Relaxed structures: SnOS

One point defect at a time was put into SnOS: S vacancy; Cu interstitial. The perfect cell has 24 atoms. Its lattice was held, and the atoms relaxed.

A neutral S vacancy in SnOS (P213), 24-atom cell, relaxed in PBEsol (VASP):
{"group": "R3", "cell": {"a": 8.101, "c": 19.843}, "sites": [["O", "3a", 0, 0, 0.4424], ["O", "3a", 0, 0, 0.9511], ["O", "9b", 0.1076, 0.7282, 0.3461], ["O", "9b", 0.1179, 0.6902, 0.8595], ["S", "3a", 0, 0, 0.7883], ["S", "9b", 0.0489, 0.4492, 0.2367], ["S", "9b", 0.0541, 0.4462, 0.7351], ["Sn", "3a", 0, 0, 0.1455], ["Sn", "3a", 0, 0, 0.655], ["Sn", "9b", 0.0429, 0.5917, 0.1161], ["Sn", "9b", 0.048, 0.5874, 0.616]]}

A neutral Cu interstitial in SnOS (P213), 24-atom cell, relaxed in PBEsol (VASP):
{"group": "R3", "cell": {"a": 8.101, "c": 19.843}, "sites": [["Cu", "3a", 0, 0, 0.9465], ["O", "3a", 0, 0, 0.046], ["O", "3a", 0, 0, 0.5469], ["O", "9b", 0.0312, 0.771, 0.3179], ["O", "9b", 0.0348, 0.7679, 0.8168], ["S", "3a", 0, 0, 0.2098], ["S", "3a", 0, 0, 0.7043], ["S", "9b", 0.1095, 0.3673, 0.601], ["S", "9b", 0.1098, 0.3812, 0.0984], ["Sn", "3a", 0, 0, 0.3488], ["Sn", "3a", 0, 0, 0.8265], ["Sn", "9b", 0.1177, 0.7474, 0.7198], ["Sn", "9b", 0.1248, 0.7535, 0.2189]]}
